Relaxed structures from a DFT study of Zr on As's site in As2Te3 (C2/m)

They can include metastable forms and reference structures, such as a clean host or a free molecule. Learned potentials proposed many of the starting structures, and made any amorphous part.

A periodic cell (As19Te30Zr, charge +1), relaxed in r2SCAN+rVV10:
50
Lattice="-0.8559 0 9.9521 7.3066 -10.0542 0.0239 7.3066 10.0542 0.0239" pbc="T T T"
Te 5.502 -2.109 0.343
Te 5.501 1.981 0.274
Te 5.379 -6.126 0.406
Te 5.377 6.084 0.366
Te 12.69 0.015 0.508
As 10.075 -3.852 1.301
As 2.954 -2.12 1.403
As 3.024 1.97 1.448
As 10.132 3.941 1.442
As 10.15 0.045 1.475
Te 7.359 -0.025 2.578
Te 7.379 4.036 2.643
Te 7.442 -4.103 2.716
Te 7.637 -8.043 2.898
Te 7.562 8.024 2.852
Te 3.664 -4.108 3.359
Te 10.836 -2.003 3.441
Te 3.813 -0.056 3.387
Te 10.787 1.986 3.477
Te 3.822 4.065 3.492
As 8.316 -2.016 4.139
As 8.247 1.987 4.131
As 1.356 -0.031 4.317
As 8.503 6.012 4.296
As 8.593 -6.078 4.4
As 4.905 2.313 5.323
As 5.366 -6.107 5.788
As 5.138 -2.09 5.788
As 12.757 0.004 5.846
As 5.27 6.152 5.752
Te 2.586 -2.119 6.613
Te 10.25 -0.013 6.593
Te 2.593 2.019 6.581
Te 10.17 3.92 6.636
Te 10.095 -3.938 6.683
Te 6.202 -0.01 7
Te 6.21 4.038 6.998
Te 6.282 -4.078 7.243
Te 6.351 -8.056 7.368
Te 6.34 8.059 7.365
Zr 3.703 -0.103 8.385
As 3.611 -4.267 8.599
As 10.958 -1.896 8.607
As 10.919 1.918 8.61
As 3.598 4.214 8.565
Te 8.376 -1.95 9.574
Te 8.371 1.954 9.576
Te 8.39 5.96 9.635
Te 8.415 -6.033 9.676
Te 1.151 0.03 9.733

A periodic cell (As39Te60Zr, charge +1), relaxed in r2SCAN+rVV10:
100
Lattice="-14.6132 0 -0.0479 -6.4507 10.0542 -9.9761 -6.4507 -10.0542 -9.9761" pbc="T T T"
Te -14.836 0.016 -19.621
As -17.379 0.025 -18.548
Te -12.667 -1.994 -17.114
Te -19.974 0.01 -17.115
Te -12.648 2.042 -17.073
Te -23.757 -0.011 -16.669
Te -16.451 -1.995 -16.639
Te -16.469 2.017 -16.628
As -11.617 -4.04 -15.649
As -18.882 -1.988 -15.604
As -11.576 0.011 -15.598
As -18.905 2.025 -15.614
As -11.591 4.07 -15.57
As -22.604 2.265 -14.667
As -15.097 -4.031 -14.391
As -22.403 -2.057 -14.392
As -15.07 0.014 -14.364
As -15.12 4.026 -14.376
Te -17.529 -4.004 -13.374
Te -17.514 0.002 -13.375
Te -17.56 4.02 -13.358
Te -10.251 -6.031 -13.321
Te -10.23 -2.021 -13.343
Te -10.278 2.015 -13.337
Te -10.274 6.1 -13.313
Te -21.285 -0.008 -12.981
Te -21.388 4.092 -13.034
Te -14.029 -6.033 -12.895
Te -21.333 -4.072 -12.908
Te -14.024 -2.003 -12.859
Te -14.03 2.026 -12.85
Te -14.057 6.04 -12.887
As -16.598 -1.987 -11.456
Zr -9.166 -0.029 -11.509
As -9.361 -8.07 -11.395
As -16.629 -6.026 -11.433
As -9.343 -4.134 -11.381
As -16.639 2.021 -11.444
As -9.341 4.13 -11.417
As -16.652 6.031 -11.44
As -9.362 8.091 -11.391
Te -19.17 -6.023 -10.351
Te -19.183 -2.002 -10.388
Te -19.2 2.019 -10.389
Te -19.206 6.054 -10.37
Te -11.892 -8.041 -10.318
Te -11.864 -4.023 -10.309
Te -11.83 0.025 -10.312
Te -11.868 4.047 -10.31
Te -11.893 8.073 -10.311
Te -15.671 -8.039 -9.701
Te -8.384 -6.062 -9.666
Te -15.668 -3.994 -9.708
Te -15.673 0.026 -9.69
Te -8.343 2.068 -9.707
Te -15.685 4.032 -9.71
Te -8.385 6.083 -9.699
Te -15.685 8.044 -9.709
Te -8.324 -2.051 -9.642
As -18.226 -3.901 -8.708
As -18.204 0.061 -8.653
As -18.211 -8.058 -8.637
As -10.921 -6.044 -8.569
As -10.893 -1.997 -8.592
As -10.905 2.055 -8.596
As -18.231 4.035 -8.647
As -10.92 6.085 -8.577
As -18.225 8.05 -8.636
Te -6.266 0.024 -7.187
Te -6.247 4.042 -7.181
Te -13.524 -6.027 -7.138
Te -6.222 -4.027 -7.139
Te -13.498 -2.003 -7.116
Te -13.482 2.045 -7.12
Te -13.505 6.063 -7.128
Te -17.336 -1.968 -6.694
Te -17.349 2.021 -6.718
Te -17.329 6.027 -6.705
Te -17.251 -6 -6.582
Te -10.024 -4.015 -6.626
Te -9.974 0.007 -6.638
Te -9.988 4.046 -6.644
As -5.177 -1.961 -5.671
As -5.188 2.017 -5.68
As -12.45 -4.003 -5.599
As -12.405 0.022 -5.619
As -12.415 4.054 -5.608
As -16.007 -3.906 -4.449
As -8.702 -2.009 -4.433
As -15.973 0.027 -4.407
As -8.685 2.011 -4.43
As -15.964 3.993 -4.407
Te -11.131 -1.994 -3.392
Te -3.819 0.031 -3.372
Te -11.112 2.029 -3.393
Te -14.906 -1.953 -2.897
Te -7.611 -0.004 -2.924
Te -14.888 2.007 -2.896
As -10.171 0.001 -1.454
Te -12.732 0.04 -0.36

A periodic cell (As19Te30Zr, charge +1), relaxed in r2SCAN+rVV10:
50
Lattice="-0.8559 0 9.9521 7.3066 -10.0542 0.0239 7.3066 10.0542 0.0239" pbc="T T T"
Te 5.495 -2.081 0.326
Te 5.483 2.021 0.311
Te 5.369 -6.114 0.398
Te 5.381 6.092 0.378
Te 12.671 0.01 0.516
As 10.096 -3.873 1.356
As 2.973 -2.102 1.428
As 10.109 3.928 1.42
As 10.133 0.02 1.478
As 3.009 2.045 1.478
Te 7.318 -0.014 2.568
Te 7.423 -4.091 2.695
Te 7.384 4.055 2.663
Te 7.608 -8.025 2.907
Te 7.57 8.017 2.871
Te 3.689 -4.094 3.372
Te 3.785 -0.035 3.391
Te 10.8 -1.994 3.472
Te 10.777 1.991 3.476
Te 3.787 4.045 3.464
As 8.265 -2.004 4.133
As 8.238 1.987 4.131
As 1.323 -0.02 4.327
As 8.533 6.02 4.33
As 8.592 -6.055 4.393
As 4.932 2.213 5.418
As 5.068 -2.1 5.666
As 5.356 -6.101 5.796
As 5.315 6.125 5.773
As 12.749 0.004 5.861
Te 2.575 -2.088 6.614
Te 10.24 -0.008 6.598
Te 2.565 2.033 6.605
Te 10.163 3.929 6.638
Te 10.133 -3.939 6.663
Te 6.072 0.02 6.958
Te 6.216 3.997 7.052
Te 6.262 -4.027 7.187
Te 6.35 -8.052 7.381
Te 6.349 8.055 7.373
Zr 3.6 -0.046 8.463
As 3.585 -4.257 8.59
As 10.945 -1.912 8.623
As 10.912 1.919 8.62
As 3.581 4.227 8.576
Te 8.38 -1.973 9.598
Te 8.363 1.96 9.593
Te 8.397 -6.01 9.685
Te 8.381 5.975 9.651
Te 1.095 0.023 9.769

A periodic cell (As39Te60Zr, charge +1), relaxed in r2SCAN+rVV10:
100
Lattice="-14.6132 0 -0.0479 -6.4507 10.0542 -9.9761 -6.4507 -10.0542 -9.9761" pbc="T T T"
Te -14.861 0.014 -19.632
As -17.402 0.018 -18.564
Te -12.692 -2.001 -17.117
Te -20.003 0.011 -17.132
Te -12.682 2.037 -17.092
Te -23.782 -0.005 -16.673
Te -16.485 -1.996 -16.645
Te -16.496 2.012 -16.64
As -11.636 -4.042 -15.642
As -18.92 -1.991 -15.624
As -11.605 0.011 -15.607
As -18.934 2.025 -15.625
As -11.62 4.067 -15.595
As -22.61 2.197 -14.631
As -22.481 -2.077 -14.469
As -15.131 -4.03 -14.391
As -15.114 0.002 -14.374
As -15.148 4.022 -14.387
Te -17.567 -4.008 -13.379
Te -17.558 0.006 -13.375
Te -17.585 4.014 -13.369
Te -10.28 -6.04 -13.331
Te -10.279 -2.011 -13.349
Te -10.316 2.016 -13.346
Te -10.295 6.09 -13.324
Te -21.36 0.007 -13.032
Te -21.411 4.067 -13.023
Te -14.065 -6.038 -12.899
Te -21.377 -4.061 -12.945
Te -14.053 -2.008 -12.867
Te -14.066 2.014 -12.862
Te -14.08 6.036 -12.899
As -16.637 -1.999 -11.458
Zr -9.232 -0.011 -11.499
As -9.383 -8.074 -11.407
As -16.662 -6.027 -11.441
As -9.373 -4.136 -11.401
As -16.664 2.011 -11.449
As -9.373 4.129 -11.426
As -16.673 6.023 -11.445
As -9.382 8.085 -11.404
Te -19.206 -6.028 -10.359
Te -19.215 -2.008 -10.386
Te -19.227 2.02 -10.389
Te -19.227 6.048 -10.37
Te -11.914 -8.046 -10.325
Te -11.898 -4.027 -10.316
Te -11.885 0.01 -10.317
Te -11.901 4.048 -10.322
Te -11.919 8.067 -10.331
Te -15.702 -8.04 -9.715
Te -8.41 -6.065 -9.683
Te -15.698 -4 -9.714
Te -8.362 -2.043 -9.669
Te -15.704 0.014 -9.699
Te -8.375 2.069 -9.709
Te -15.708 4.024 -9.716
Te -8.412 6.077 -9.706
Te -15.708 8.043 -9.719
As -18.257 -3.924 -8.697
As -18.233 0.04 -8.658
As -18.259 4.011 -8.661
As -18.241 -8.041 -8.642
As -10.948 -6.047 -8.585
As -10.928 -2.006 -8.601
As -10.938 2.057 -8.603
As -10.949 6.089 -8.59
As -18.251 8.048 -8.646
Te -13.547 -6.028 -7.155
Te -6.258 -4.023 -7.158
Te -6.294 0.023 -7.198
Te -6.269 4.04 -7.18
Te -13.529 -2.01 -7.128
Te -13.523 2.042 -7.128
Te -13.539 6.056 -7.147
Te -17.37 -1.98 -6.705
Te -17.371 2.012 -6.721
Te -10.032 4.043 -6.659
Te -17.344 6.024 -6.692
Te -17.295 -6.009 -6.617
Te -10.05 -4.02 -6.641
Te -10.01 0.007 -6.647
As -5.213 -1.965 -5.685
As -5.211 2.011 -5.685
As -12.474 -4.009 -5.609
As -12.439 0.017 -5.625
As -12.456 4.052 -5.618
As -16.026 -3.941 -4.453
As -8.73 -2.01 -4.441
As -15.995 0.011 -4.418
As -8.721 2.006 -4.438
As -16.001 3.986 -4.429
Te -11.158 -2.002 -3.4
Te -3.84 0.021 -3.383
Te -11.148 2.027 -3.398
Te -14.928 -1.97 -2.911
Te -7.635 -0.004 -2.935
Te -14.92 2 -2.911
As -10.203 -0.001 -1.464
Te -12.758 0.031 -0.365

A periodic cell (As19Te30Zr, charge -1), relaxed in r2SCAN+rVV10:
50
Lattice="-0.8559 0 9.9521 7.3066 -10.0542 0.0239 7.3066 10.0542 0.0239" pbc="T T T"
Te 5.484 1.918 0.213
Te 5.492 -2.141 0.397
Te 5.298 6.091 0.36
Te 5.301 -6.15 0.463
Te 12.596 -0.026 0.505
As 10.042 -3.988 1.376
As 2.934 -2.079 1.358
As 3.055 1.879 1.426
As 10.059 0.019 1.477
As 10.065 4.021 1.48
Te 7.279 -0.022 2.631
Te 7.299 4.077 2.568
Te 7.569 -8.061 2.808
Te 7.357 -4.117 2.771
Te 7.491 8.049 2.786
Te 3.735 4.096 3.35
Te 3.587 -4.112 3.362
Te 10.731 -1.99 3.441
Te 3.737 -0.09 3.385
Te 10.719 2.018 3.467
As 8.187 2.049 4.088
As 8.236 -2.024 4.204
As 8.412 6.026 4.231
As 8.573 -6.087 4.298
As 1.27 -0.041 4.266
As 5.173 2.405 5.469
As 5.197 6.217 5.716
As 12.699 0.012 5.845
As 5.493 -6.117 5.897
As 5.21 -1.969 6.291
Te 2.546 -2.131 6.515
Te 10.183 0.023 6.551
Te 2.794 1.975 6.55
Te 10.255 3.937 6.613
Te 10.036 -3.97 6.657
Te 6.403 0.532 6.942
Te 6.262 4.188 7.066
Te 6.256 8.053 7.34
Te 6.381 -8.148 7.392
Te 6.327 -4.21 7.506
Zr 3.928 -0.272 8.211
As 3.626 -4.292 8.65
As 10.819 -1.939 8.597
As 10.811 1.911 8.618
As 3.549 4.127 8.555
Te 8.306 -1.977 9.606
Te 1.332 -0.035 9.582
Te 8.296 1.966 9.551
Te 8.34 5.958 9.611
Te 8.379 -6.105 9.652

A periodic cell (As39Te60Zr, charge -1), relaxed in r2SCAN+rVV10:
100
Lattice="-14.6132 0 -0.0479 -6.4507 10.0542 -9.9761 -6.4507 -10.0542 -9.9761" pbc="T T T"
Te -14.803 -0.017 -19.626
As -17.364 -0.007 -18.526
Te -12.603 -2.003 -17.051
Te -19.922 0.013 -17.085
Te -12.601 2.028 -17.097
Te -23.696 -0.019 -16.651
Te -16.435 -2.015 -16.618
Te -16.388 2.009 -16.643
As -11.551 -4.075 -15.627
As -18.808 2.01 -15.579
As -11.586 4.066 -15.623
As -18.861 -1.999 -15.547
As -11.481 -0.04 -15.524
As -22.369 2.297 -14.539
As -15.124 -4.066 -14.404
As -15.066 4 -14.363
As -14.99 -0.016 -14.344
As -22.37 -1.9 -13.76
Te -17.551 -4.027 -13.354
Te -10.395 -2.053 -13.406
Te -17.446 0.018 -13.39
Te -10.121 1.987 -13.356
Te -10.222 -6.066 -13.326
Te -17.505 4.007 -13.346
Te -10.249 6.066 -13.321
Te -20.955 0.621 -12.95
Te -21.313 4.195 -12.991
Te -14.023 -6.047 -12.898
Te -14.006 6.021 -12.865
Te -14.016 -2.045 -12.828
Te -13.949 2.007 -12.847
Te -21.327 -4.189 -12.701
Zr -8.896 -0.209 -11.769
As -16.607 -2.013 -11.459
As -9.361 -8.121 -11.382
As -16.636 -6.075 -11.39
As -16.588 2.025 -11.387
As -9.282 4.069 -11.385
As -16.609 6.031 -11.413
As -9.344 8.047 -11.378
As -9.32 -4.197 -11.343
Te -19.179 -1.964 -10.39
Te -11.615 -0.021 -10.413
Te -11.886 -8.067 -10.304
Te -19.167 -6.071 -10.327
Te -11.885 -4.056 -10.273
Te -19.107 2.065 -10.317
Te -11.804 3.991 -10.309
Te -19.139 6.028 -10.32
Te -11.867 8.023 -10.283
Te -8.284 1.959 -9.766
Te -15.634 -8.054 -9.679
Te -15.683 -4.019 -9.702
Te -15.628 -0.017 -9.685
Te -15.606 4.045 -9.673
Te -8.348 6.053 -9.657
Te -15.644 8.046 -9.681
Te -8.389 -6.092 -9.637
Te -8.295 -2.096 -9.642
As -18.245 -3.972 -8.691
As -10.794 1.947 -8.665
As -10.86 -2.018 -8.629
As -18.161 0.042 -8.639
As -18.123 4.076 -8.562
As -18.182 8.043 -8.576
As -18.174 -8.081 -8.532
As -10.931 -6.051 -8.543
As -10.884 6.03 -8.535
Te -6.237 -4.019 -7.153
Te -6.229 0.03 -7.201
Te -13.458 2.001 -7.162
Te -6.168 4.007 -7.198
Te -13.493 -6.051 -7.095
Te -13.48 -2.012 -7.143
Te -13.463 6.032 -7.093
Te -17.302 -5.968 -6.695
Te -17.333 -1.994 -6.701
Te -17.289 2.009 -6.662
Te -17.259 6.048 -6.67
Te -9.992 -4.047 -6.624
Te -9.937 -0.023 -6.641
Te -9.918 4.016 -6.62
As -5.168 -1.988 -5.685
As -5.149 2.004 -5.673
As -12.422 -3.999 -5.605
As -12.386 0.007 -5.65
As -12.367 3.987 -5.628
As -15.978 -3.866 -4.441
As -8.659 -2.028 -4.4
As -15.971 0.009 -4.423
As -8.662 1.981 -4.41
As -15.919 3.987 -4.374
Te -11.09 -2.021 -3.365
Te -3.809 -0.003 -3.352
Te -11.094 1.997 -3.381
Te -14.873 -1.95 -2.897
Te -7.565 -0.024 -2.903
Te -14.879 1.969 -2.908
As -10.167 -0.012 -1.413
Te -12.701 0.01 -0.322

A periodic cell (As19Te30Zr, charge -1), relaxed in r2SCAN+rVV10:
50
Lattice="-0.8559 0 9.9521 7.3066 -10.0542 0.0239 7.3066 10.0542 0.0239" pbc="T T T"
Te 5.473 -1.909 0.256
Te 5.288 -6.082 0.403
Te 5.49 2.145 0.432
Te 5.313 6.16 0.504
Te 12.597 0.032 0.565
As 2.925 2.096 1.383
As 10.025 3.975 1.414
As 10.072 -4.005 1.513
As 3.049 -1.873 1.474
As 10.05 -0.02 1.513
Te 7.287 -4.076 2.573
Te 7.247 0.021 2.625
Te 7.483 -8.037 2.808
Te 7.331 4.126 2.799
Te 7.554 8.067 2.848
Te 3.717 -4.097 3.383
Te 3.73 0.097 3.417
Te 3.575 4.127 3.395
Te 10.69 -2.007 3.522
Te 10.691 1.988 3.487
As 8.149 -2.04 4.101
As 8.394 -6.012 4.249
As 8.185 2.018 4.218
As 1.261 0.056 4.296
As 8.556 6.097 4.33
As 5.144 -2.407 5.482
As 5.249 -6.224 5.782
As 12.765 -0.002 5.923
As 5.55 6.125 5.947
As 5.214 1.951 6.327
Te 2.552 2.131 6.545
Te 10.304 -3.925 6.638
Te 2.776 -1.972 6.583
Te 10.235 -0.019 6.577
Te 10.073 3.963 6.685
Te 6.395 -0.551 6.981
Te 6.268 -4.156 7.099
Te 6.297 -8.038 7.431
Te 6.355 4.194 7.541
Te 6.424 8.145 7.473
Zr 3.919 0.27 8.252
As 3.529 -4.137 8.583
As 10.837 1.934 8.642
As 10.831 -1.905 8.651
As 3.653 4.298 8.683
Te 8.356 -5.945 9.635
Te 8.31 -1.964 9.565
Te 1.323 0.038 9.62
Te 8.312 1.97 9.626
Te 8.366 6.095 9.685

A periodic cell (As39Te60Zr, charge -1), relaxed in r2SCAN+rVV10:
100
Lattice="-14.6132 0 -0.0479 -6.4507 10.0542 -9.9761 -6.4507 -10.0542 -9.9761" pbc="T T T"
Te -14.819 0.01 -19.619
As -17.379 0.035 -18.526
Te -12.603 -2.026 -17.083
Te -19.933 0.014 -17.082
Te -12.619 2.008 -17.052
Te -16.406 -2.004 -16.637
Te -23.704 0.023 -16.646
Te -16.445 2.008 -16.612
As -11.566 -4.05 -15.609
As -18.826 -1.979 -15.579
As -11.577 4.084 -15.625
As -11.492 0.049 -15.523
As -18.869 2.031 -15.543
As -22.389 -2.327 -14.53
As -15.083 -4.028 -14.373
As -15.029 -0.007 -14.36
As -15.152 4.047 -14.417
As -22.382 1.901 -13.773
Te -17.477 -0.026 -13.383
Te -10.408 2.053 -13.413
Te -17.567 4.033 -13.36
Te -10.257 -6.057 -13.315
Te -17.52 -4.016 -13.347
Te -10.126 -1.981 -13.347
Te -10.226 6.069 -13.326
Te -21.326 -4.218 -12.98
Te -14.021 -6.039 -12.87
Te -13.971 -2.024 -12.867
Te -20.979 -0.632 -12.939
Te -14.04 6.032 -12.908
Te -14.044 2.03 -12.849
Te -21.33 4.177 -12.692
Zr -8.903 0.225 -11.763
As -16.625 1.99 -11.462
As -9.351 -8.077 -11.374
As -16.624 -6.056 -11.413
As -9.295 -4.082 -11.379
As -16.604 -2.053 -11.38
As -16.649 6.053 -11.395
As -9.371 8.092 -11.381
As -9.342 4.174 -11.333
Te -11.637 0.025 -10.423
Te -19.202 1.966 -10.4
Te -11.875 -8.025 -10.282
Te -19.155 -6.033 -10.325
Te -11.823 -3.997 -10.315
Te -19.126 -2.071 -10.32
Te -11.904 4.06 -10.28
Te -19.173 6.068 -10.323
Te -11.896 8.071 -10.308
Te -15.656 -8.05 -9.674
Te -8.361 -6.055 -9.654
Te -15.615 -4.055 -9.663
Te -8.299 -1.948 -9.745
Te -15.653 0.009 -9.689
Te -15.692 4.01 -9.713
Te -15.643 8.046 -9.681
Te -8.316 2.108 -9.637
Te -8.407 6.081 -9.634
As -10.811 -1.925 -8.666
As -18.256 3.981 -8.7
As -18.194 -8.024 -8.574
As -18.136 -4.065 -8.558
As -18.194 -0.028 -8.641
As -10.893 2.035 -8.63
As -10.9 -6.002 -8.536
As -10.945 6.078 -8.537
As -18.177 8.101 -8.529
Te -6.199 -4.002 -7.213
Te -13.482 -1.992 -7.163
Te -6.245 -0.001 -7.187
Te -13.492 -6.01 -7.085
Te -13.493 2.024 -7.15
Te -6.222 4.039 -7.127
Te -13.508 6.067 -7.093
Te -17.283 -6.048 -6.667
Te -17.315 -2.01 -6.67
Te -9.962 0.018 -6.653
Te -17.334 1.984 -6.712
Te -17.293 5.964 -6.702
Te -9.943 -4.006 -6.627
Te -9.997 4.043 -6.64
As -5.179 -1.988 -5.686
As -12.409 0.006 -5.655
As -5.155 2.01 -5.66
As -12.392 -3.968 -5.625
As -12.43 4.023 -5.617
As -15.915 -4.02 -4.365
As -8.673 -1.999 -4.41
As -15.976 -0.041 -4.423
As -8.667 2.006 -4.4
As -15.984 3.841 -4.435
Te -11.108 -1.992 -3.381
Te -3.814 0 -3.355
Te -11.097 2.02 -3.37
Te -14.885 -1.991 -2.897
Te -7.582 0.006 -2.898
Te -14.887 1.925 -2.897
As -10.183 -0.009 -1.411
Te -12.717 -0.01 -0.316

A periodic cell (As19Te30Zr, atomic moments summing to 0.5 μB), relaxed in r2SCAN+rVV10:
50
Lattice="-0.8559 0 9.9521 7.3066 -10.0542 0.0239 7.3066 10.0542 0.0239" pbc="T T T"
Te 5.48 -2.032 0.317
Te 5.483 2.031 0.314
Te 5.364 -6.098 0.388
Te 5.369 6.099 0.384
Te 12.652 0 0.486
As 10.103 -3.966 1.403
As 10.097 3.965 1.401
As 2.988 -2.057 1.469
As 10.123 0.001 1.45
As 2.989 2.06 1.46
Te 7.329 -0.003 2.628
Te 7.399 -4.065 2.679
Te 7.394 4.063 2.682
Te 7.566 -8.018 2.837
Te 7.565 8.016 2.838
Te 3.694 -4.082 3.375
Te 10.809 -2 3.443
Te 3.746 -0.001 3.393
Te 10.806 1.999 3.44
Te 3.697 4.078 3.373
As 8.294 -2.011 4.137
As 8.292 2.008 4.135
As 8.54 -6.022 4.308
As 1.278 0.001 4.269
As 8.536 6.021 4.309
As 5.164 -2.166 5.697
As 5.168 2.153 5.707
As 5.382 -6.113 5.811
As 12.736 0.002 5.827
As 5.382 6.111 5.807
Te 10.192 -3.954 6.628
Te 2.662 -2.062 6.586
Te 10.233 0.001 6.573
Te 2.661 2.061 6.583
Te 10.193 3.952 6.627
Te 6.185 -0.009 7.03
Te 6.298 -4.03 7.21
Te 6.299 4.033 7.207
Te 6.36 -8.07 7.333
Te 6.36 8.071 7.328
Zr 3.603 0.001 8.432
As 3.595 -4.211 8.6
As 10.899 -1.924 8.601
As 10.898 1.926 8.603
As 3.6 4.212 8.598
Te 8.387 -6.003 9.649
Te 8.362 -1.976 9.578
Te 8.361 1.972 9.578
Te 8.383 6.001 9.649
Te 1.105 -0.004 9.737

A periodic cell (As39Te60Zr, atomic moments summing to 0.6 μB), relaxed in r2SCAN+rVV10:
100
Lattice="-14.6132 0 -0.0479 -6.4507 10.0542 -9.9761 -6.4507 -10.0542 -9.9761" pbc="T T T"
Te -14.88 0.004 -19.636
As -17.435 0.018 -18.563
Te -12.694 -2.012 -17.083
Te -20.024 0.014 -17.12
Te -12.705 2.009 -17.094
Te -23.792 0.001 -16.675
Te -16.51 -1.999 -16.64
Te -16.515 2.008 -16.647
As -11.626 -4.053 -15.603
As -18.941 -1.979 -15.605
As -11.606 0.003 -15.586
As -18.947 2.02 -15.612
As -11.659 4.066 -15.629
As -22.433 -2.188 -14.546
As -15.158 -4.03 -14.391
As -15.124 -0.013 -14.37
As -22.482 2.091 -14.446
As -15.152 4.011 -14.378
Te -17.596 -4.008 -13.374
Te -10.207 -1.998 -13.367
Te -17.569 0.007 -13.376
Te -17.594 4.01 -13.365
Te -10.31 -6.059 -13.333
Te -10.299 2.028 -13.346
Te -10.306 6.064 -13.328
Te -21.393 -4.11 -12.975
Te -21.376 -0.001 -12.988
Te -14.096 -6.038 -12.891
Te -14.07 -2.021 -12.864
Te -14.07 1.998 -12.859
Te -21.396 4.07 -12.94
Te -14.093 6.029 -12.89
Zr -9.275 0.032 -11.464
As -9.406 -8.095 -11.409
As -16.702 -6.044 -11.43
As -9.377 -4.127 -11.414
As -16.681 -2.022 -11.445
As -16.683 1.995 -11.436
As -9.4 4.127 -11.385
As -16.692 6.021 -11.431
As -9.406 8.067 -11.401
Te -19.245 -6.045 -10.359
Te -19.236 -2.025 -10.386
Te -19.237 2.014 -10.387
Te -19.234 6.032 -10.35
Te -11.95 -8.051 -10.323
Te -11.912 -4.032 -10.324
Te -11.914 -0.012 -10.307
Te -11.923 4.04 -10.3
Te -11.945 8.054 -10.323
Te -15.723 -8.04 -9.707
Te -8.439 -6.082 -9.693
Te -15.731 -4.019 -9.709
Te -8.381 -2.043 -9.677
Te -15.738 0.001 -9.689
Te -8.402 2.073 -9.658
Te -15.722 4.025 -9.7
Te -8.433 6.082 -9.69
Te -15.72 8.049 -9.712
As -18.278 -3.993 -8.652
As -18.269 0.012 -8.666
As -18.266 -8.043 -8.619
As -10.982 -6.051 -8.592
As -10.951 -2.011 -8.596
As -10.973 2.048 -8.568
As -18.264 4.01 -8.646
As -10.981 6.087 -8.565
As -18.258 8.059 -8.62
Te -6.303 -4.025 -7.192
Te -6.324 0.02 -7.189
Te -13.569 -6.039 -7.146
Te -13.547 -2.032 -7.141
Te -13.562 2.042 -7.12
Te -6.281 4.042 -7.146
Te -13.56 6.06 -7.138
Te -17.357 -6.024 -6.671
Te -17.405 -2.003 -6.705
Te -17.384 1.989 -6.701
Te -10.064 4.033 -6.652
Te -17.329 6.01 -6.667
Te -10.071 -4.034 -6.642
Te -10.049 0 -6.642
As -5.254 -1.982 -5.693
As -5.226 1.999 -5.668
As -12.495 -4.033 -5.61
As -12.492 0.004 -5.637
As -12.486 4.06 -5.605
As -16.047 3.921 -4.47
As -16.035 -3.985 -4.447
As -8.748 -2.016 -4.428
As -16.044 -0.021 -4.441
As -8.745 2.005 -4.426
Te -11.177 -2.011 -3.388
Te -3.885 -0.005 -3.38
Te -11.177 2.014 -3.394
Te -14.954 -1.996 -2.927
Te -7.659 -0.005 -2.923
Te -14.964 1.962 -2.927
As -10.239 -0.005 -1.453
Te -12.786 -0.007 -0.354

A periodic cell (As19Te30Zr, charge +1), relaxed in HSE06:
50
Lattice="-0.8559 0 9.9521 7.3066 -10.0542 0.0239 7.3066 10.0542 0.0239" pbc="T T T"
Te 5.346 -6.1 0.327
Te 5.485 -1.988 0.258
Te 5.483 2.105 0.334
Te 5.315 6.107 0.388
Te 12.637 -0.04 0.456
As 10.099 3.84 1.285
As 10.106 -3.991 1.432
As 3.046 -1.939 1.427
As 2.961 2.088 1.377
As 10.131 -0.07 1.45
Te 7.357 -4.061 2.631
Te 7.347 0.02 2.554
Te 7.478 4.115 2.728
Te 7.55 -8.056 2.793
Te 7.649 8.021 2.87
Te 3.599 4.088 3.32
Te 10.741 -2.015 3.441
Te 3.757 0.051 3.364
Te 10.82 1.974 3.415
Te 3.816 -4.063 3.502
As 8.224 -1.997 4.085
As 8.327 1.996 4.106
As 8.45 -6.032 4.236
As 1.312 0.022 4.267
As 8.6 6.061 4.375
As 4.898 -2.397 5.323
As 5.231 -6.2 5.741
As 12.723 -0.035 5.848
As 5.37 6.076 5.827
As 5.181 2.098 5.854
Te 10.187 -3.962 6.619
Te 2.625 -2.029 6.573
Te 10.23 -0.008 6.582
Te 2.641 2.09 6.591
Te 10.088 3.93 6.675
Te 6.182 -4.089 6.966
Te 6.205 0.007 7.05
Te 6.296 -8.087 7.338
Te 6.278 4.068 7.309
Te 6.327 8.041 7.36
Zr 3.713 0.093 8.361
As 3.554 -4.224 8.548
As 10.859 -1.949 8.591
As 10.908 1.876 8.588
As 3.58 4.236 8.604
Te 8.385 -5.996 9.623
Te 8.348 -1.966 9.576
Te 8.365 1.945 9.592
Te 1.171 -0.057 9.701
Te 8.42 6.014 9.681

A periodic cell (As19Te30Zr, net moment 1 μB), relaxed in HSE06:
50
Lattice="-0.8559 0 9.9521 7.3066 -10.0542 0.0239 7.3066 10.0542 0.0239" pbc="T T T"
Te 5.464 1.933 0.239
Te 5.51 -2.134 0.341
Te 5.327 6.06 0.341
Te 5.334 -6.127 0.418
Te 12.643 -0.001 0.482
As 10.061 -3.902 1.298
As 2.96 -2.101 1.317
As 10.135 0.038 1.482
As 3.071 1.897 1.472
As 10.12 4.001 1.462
Te 7.368 -0.03 2.59
Te 7.364 4.041 2.616
Te 7.465 -4.126 2.763
Te 7.557 8.048 2.787
Te 7.642 -8.05 2.867
Te 3.604 -4.114 3.323
Te 10.818 -1.994 3.42
Te 3.785 -0.077 3.353
Te 3.81 4.055 3.445
Te 10.757 2.001 3.45
As 8.338 -2.014 4.144
As 8.242 2.002 4.092
As 8.452 6.024 4.216
As 8.624 -6.085 4.347
As 1.34 -0.045 4.266
As 4.981 2.369 5.349
As 5.255 6.175 5.774
As 5.468 -6.101 5.887
As 12.759 -0.01 5.891
As 5.192 -1.98 6.113
Te 2.59 -2.11 6.553
Te 10.259 -0.002 6.591
Te 2.682 1.988 6.553
Te 10.267 3.935 6.619
Te 10.104 -3.959 6.67
Te 6.271 0.32 7.028
Te 6.216 4.04 6.999
Te 6.377 -8.102 7.395
Te 6.307 -4.125 7.42
Te 6.304 8.032 7.382
Zr 3.799 -0.196 8.279
As 3.634 -4.278 8.627
As 10.903 -1.918 8.621
As 10.856 1.914 8.608
As 3.549 4.162 8.571
Te 8.361 -1.966 9.614
Te 8.352 1.942 9.572
Te 8.389 5.952 9.62
Te 8.409 -6.054 9.685
Te 1.258 0.023 9.659
